Relaxed structures: Cd7HgSe8

In Cd7HgSe8, one Se atom in 24 (site 4 of 8) was replaced by S, As or Sb. All runs used one cell of 48 atoms, in which the atoms and the lattice relaxed.

S substituting for Se (site 4 of 8) in Cd7HgSe8 (P3m1), 1 in 24, relaxed in r2SCAN:
{"group": "P31m", "cell": {"a": 7.512, "c": 28.288}, "sites": [["Cd", "1a", 0, 0, 0], ["Cd", "1a", 0, 0, 0.2502], ["Cd", "1a", 0, 0, 0.4993], ["Cd", "1a", 0, 0, 0.7474], ["Cd", "2b", "1/3", "2/3", 0.2499], ["Cd", "2b", "1/3", "2/3", 0.5011], ["Cd", "2b", "1/3", "2/3", 0.7504], ["Cd", "2b", "1/3", "2/3", 0.9995], ["Cd", "3c", 0, 0.6654, 0.3752], ["Cd", "3c", 0, 0.6667, 0.1248], ["Cd", "3c", 0, 0.6677, 0.8745], ["Hg", "3c", 0, 0.6767, 0.6261], ["S", "1a", 0, 0, 0.6568], ["Se", "1a", 0, 0, 0.156], ["Se", "1a", 0, 0, 0.4055], ["Se", "1a", 0, 0, 0.906], ["Se", "2b", "1/3", "2/3", 0.1559], ["Se", "2b", "1/3", "2/3", 0.4068], ["Se", "2b", "1/3", "2/3", 0.6564], ["Se", "2b", "1/3", "2/3", 0.9054], ["Se", "3c", 0, 0.6663, 0.0308], ["Se", "3c", 0, 0.6664, 0.2811], ["Se", "3c", 0, 0.6685, 0.5313], ["Se", "3c", 0, 0.6689, 0.7804]]}

S substituting for Se (site 4 of 8) in Cd7HgSe8 (P3m1), 1 in 24, relaxed in PBEsol:
{"group": "P31m", "cell": {"a": 7.447, "c": 28.057}, "sites": [["Cd", "1a", 0, 0, 0], ["Cd", "1a", 0, 0, 0.2502], ["Cd", "1a", 0, 0, 0.4992], ["Cd", "1a", 0, 0, 0.7473], ["Cd", "2b", "1/3", "2/3", 0.2499], ["Cd", "2b", "1/3", "2/3", 0.5011], ["Cd", "2b", "1/3", "2/3", 0.7504], ["Cd", "2b", "1/3", "2/3", 0.9994], ["Cd", "3c", 0, 0.6654, 0.3752], ["Cd", "3c", 0, 0.6667, 0.1248], ["Cd", "3c", 0, 0.6677, 0.8744], ["Hg", "3c", 0, 0.6769, 0.6263], ["S", "1a", 0, 0, 0.6568], ["Se", "1a", 0, 0, 0.156], ["Se", "1a", 0, 0, 0.4054], ["Se", "1a", 0, 0, 0.9061], ["Se", "2b", "1/3", "2/3", 0.1559], ["Se", "2b", "1/3", "2/3", 0.4068], ["Se", "2b", "1/3", "2/3", 0.6564], ["Se", "2b", "1/3", "2/3", 0.9054], ["Se", "3c", 0, 0.6663, 0.0308], ["Se", "3c", 0, 0.6664, 0.2811], ["Se", "3c", 0, 0.6686, 0.5315], ["Se", "3c", 0, 0.6689, 0.7804]]}

As substituting for Se (site 4 of 8) in Cd7HgSe8 (P3m1), 1 in 24, relaxed in r2SCAN:
{"group": "P31m", "cell": {"a": 7.506, "c": 28.43}, "sites": [["As", "1a", 0, 0, 0.6615], ["Cd", "1a", 0, 0, 0.2498], ["Cd", "1a", 0, 0, 0.4989], ["Cd", "1a", 0, 0, 0.7539], ["Cd", "1a", 0, 0, 0.9993], ["Cd", "2b", "1/3", "2/3", 0.0007], ["Cd", "2b", "1/3", "2/3", 0.2495], ["Cd", "2b", "1/3", "2/3", 0.4991], ["Cd", "2b", "1/3", "2/3", 0.7485], ["Cd", "3c", 0, 0.6645, 0.8756], ["Cd", "3c", 0, 0.6665, 0.3743], ["Cd", "3c", 0, 0.6671, 0.1249], ["Hg", "3c", 0, 0.688, 0.625], ["Se", "1a", 0, 0, 0.1562], ["Se", "1a", 0, 0, 0.4053], ["Se", "1a", 0, 0, 0.9057], ["Se", "2b", "1/3", "2/3", 0.1559], ["Se", "2b", "1/3", "2/3", 0.4055], ["Se", "2b", "1/3", "2/3", 0.6544], ["Se", "2b", "1/3", "2/3", 0.9072], ["Se", "3c", 0, 0.6622, 0.782], ["Se", "3c", 0, 0.666, 0.5302], ["Se", "3c", 0, 0.6664, 0.2807], ["Se", "3c", 0, 0.6676, 0.0314]]}

As substituting for Se (site 4 of 8) in Cd7HgSe8 (P3m1), 1 in 24, relaxed in PBEsol:
{"group": "P31m", "cell": {"a": 7.439, "c": 28.199}, "sites": [["As", "1a", 0, 0, 0.6613], ["Cd", "1a", 0, 0, 0.2498], ["Cd", "1a", 0, 0, 0.499], ["Cd", "1a", 0, 0, 0.7536], ["Cd", "1a", 0, 0, 0.9993], ["Cd", "2b", "1/3", "2/3", 0.0007], ["Cd", "2b", "1/3", "2/3", 0.2495], ["Cd", "2b", "1/3", "2/3", 0.499], ["Cd", "2b", "1/3", "2/3", 0.7486], ["Cd", "3c", 0, 0.6645, 0.8755], ["Cd", "3c", 0, 0.6666, 0.3743], ["Cd", "3c", 0, 0.6671, 0.1249], ["Hg", "3c", 0, 0.6857, 0.6251], ["Se", "1a", 0, 0, 0.1562], ["Se", "1a", 0, 0, 0.4054], ["Se", "1a", 0, 0, 0.9057], ["Se", "2b", "1/3", "2/3", 0.1559], ["Se", "2b", "1/3", "2/3", 0.4054], ["Se", "2b", "1/3", "2/3", 0.6545], ["Se", "2b", "1/3", "2/3", 0.9072], ["Se", "3c", 0, 0.6625, 0.782], ["Se", "3c", 0, 0.6659, 0.5304], ["Se", "3c", 0, 0.6665, 0.2807], ["Se", "3c", 0, 0.6676, 0.0314]]}

Sb substituting for Se (site 4 of 8) in Cd7HgSe8 (P3m1), 1 in 24, relaxed in r2SCAN:
{"group": "P31m", "cell": {"a": 7.524, "c": 28.537}, "sites": [["Cd", "1a", 0, 0, 0.2492], ["Cd", "1a", 0, 0, 0.4986], ["Cd", "1a", 0, 0, 0.7598], ["Cd", "1a", 0, 0, 0.9998], ["Cd", "2b", "1/3", "2/3", 0.0021], ["Cd", "2b", "1/3", "2/3", 0.2492], ["Cd", "2b", "1/3", "2/3", 0.4965], ["Cd", "2b", "1/3", "2/3", 0.7497], ["Cd", "3c", 0, 0.6629, 0.8774], ["Cd", "3c", 0, 0.6671, 0.1253], ["Cd", "3c", 0, 0.6681, 0.3732], ["Hg", "3c", 0, 0.6734, 0.6221], ["Sb", "1a", 0, 0, 0.6622], ["Se", "1a", 0, 0, 0.1561], ["Se", "1a", 0, 0, 0.4049], ["Se", "1a", 0, 0, 0.9064], ["Se", "2b", "1/3", "2/3", 0.1559], ["Se", "2b", "1/3", "2/3", 0.4034], ["Se", "2b", "1/3", "2/3", 0.6554], ["Se", "2b", "1/3", "2/3", 0.9089], ["Se", "3c", 0, 0.659, 0.7841], ["Se", "3c", 0, 0.6636, 0.5279], ["Se", "3c", 0, 0.6668, 0.2799], ["Se", "3c", 0, 0.6682, 0.032]]}

Sb substituting for Se (site 4 of 8) in Cd7HgSe8 (P3m1), 1 in 24, relaxed in PBEsol:
{"group": "P31m", "cell": {"a": 7.457, "c": 28.3}, "sites": [["Cd", "1a", 0, 0, 0.2492], ["Cd", "1a", 0, 0, 0.4987], ["Cd", "1a", 0, 0, 0.7594], ["Cd", "1a", 0, 0, 0.9997], ["Cd", "2b", "1/3", "2/3", 0.0021], ["Cd", "2b", "1/3", "2/3", 0.2492], ["Cd", "2b", "1/3", "2/3", 0.4964], ["Cd", "2b", "1/3", "2/3", 0.7497], ["Cd", "3c", 0, 0.6629, 0.8773], ["Cd", "3c", 0, 0.6671, 0.1252], ["Cd", "3c", 0, 0.6682, 0.3731], ["Hg", "3c", 0, 0.671, 0.6221], ["Sb", "1a", 0, 0, 0.6621], ["Se", "1a", 0, 0, 0.1561], ["Se", "1a", 0, 0, 0.405], ["Se", "1a", 0, 0, 0.9064], ["Se", "2b", "1/3", "2/3", 0.1559], ["Se", "2b", "1/3", "2/3", 0.4034], ["Se", "2b", "1/3", "2/3", 0.6555], ["Se", "2b", "1/3", "2/3", 0.9089], ["Se", "3c", 0, 0.6593, 0.7841], ["Se", "3c", 0, 0.6636, 0.5281], ["Se", "3c", 0, 0.6668, 0.2799], ["Se", "3c", 0, 0.6683, 0.032]]}
